Computed properties of Mg2Be2SSe3 (P3m1)

This crystal was modelled from Cd2Zn2SSe3 (P3m1; itself made from CdSe by substitution) by replacing Zn by Mg, then replacing Mg by Be, then replacing Cd by Mg.

How was it computed?
Structure relaxed by r2SCAN in our DFT code. Also run on that structure: G0W0@HSE06 (VASP) and mBJ+SOC (VASP). Relaxed separately: PBEsol (our DFT code).

Computing times, on virtual CPUs of a shared AMD EPYC server
Method | k-points | One run
r2SCAN (our DFT code) | 8×8×2 | 36 s on 1 CPU
r2SCAN (VASP) | 8×8×2 | not given
PBEsol (our DFT code) | 8×8×2 | 24 s on 1 CPU
TM (VASP) | 8×8×2 | not given
mBJ+SOC (VASP) | 8×8×2 | not given
B3LYP (VASP) | 4×4×1 | not given
HSE06 (VASP) | 4×4×1 | not given
G0W0@HSE06 (VASP) | 4×4×1 | not given
evGW@r2SCAN (VASP) | 4×4×1 | not given
One run is the wall time to compute the 8-atom cell from scratch, at fixed geometry with those k-points, plus any analysis of its bands, orbitals and charges, which differs between methods.

The G0W0@HSE06 gap is rough, as its basis and k-mesh aren't fully converged. The formation energy's elemental references include the S8 molecule.

Where are the atoms?
The crystal is trigonal (P3m1). Its primitive cell in extended XYZ format, in Å:
8
Lattice="3.8589 0 0 -1.9294 3.3419 0 0 0 12.8838" pbc="T T T"
S 0 0 11.725
Be 1.929 1.114 6.679
Be 0 0 9.638
Se 0 0 5.963
Se 1.929 1.114 2.288
Se 1.929 1.114 8.913
Mg 0 0 3.39
Mg 1.929 1.114 12.625

What does the calculation predict?
Band gap (eV): r2SCAN gives 3.61, G0W0@HSE06 gives 4.84, PBEsol gives 2.75, mBJ+SOC gives 4.03
Formation energy (eV/atom): r2SCAN gives −1.184, PBEsol gives −0.994
Volume per atom (Å³): r2SCAN gives 20.77, PBEsol gives 20.47
Mean static permittivity: PBEsol gives 7.9
Bulk modulus (GPa): PBEsol gives 62
Harmonic-mean electron mass (m_e): r2SCAN gives 0.258, PBEsol gives 0.233
Harmonic-mean hole mass (m_e): r2SCAN gives 0.61, PBEsol gives 0.56
Mean electronic permittivity: PBEsol gives 5.31

In r2SCAN the gap is direct; the valence edge is mainly Se p. evGW@r2SCAN tends to overestimate gaps. The self-consistent evGW@r2SCAN in the program VASP gives a band gap of 5.03 eV.

What is known of its stability?
At 0 K, r2SCAN finds no imaginary vibration at the zone centre.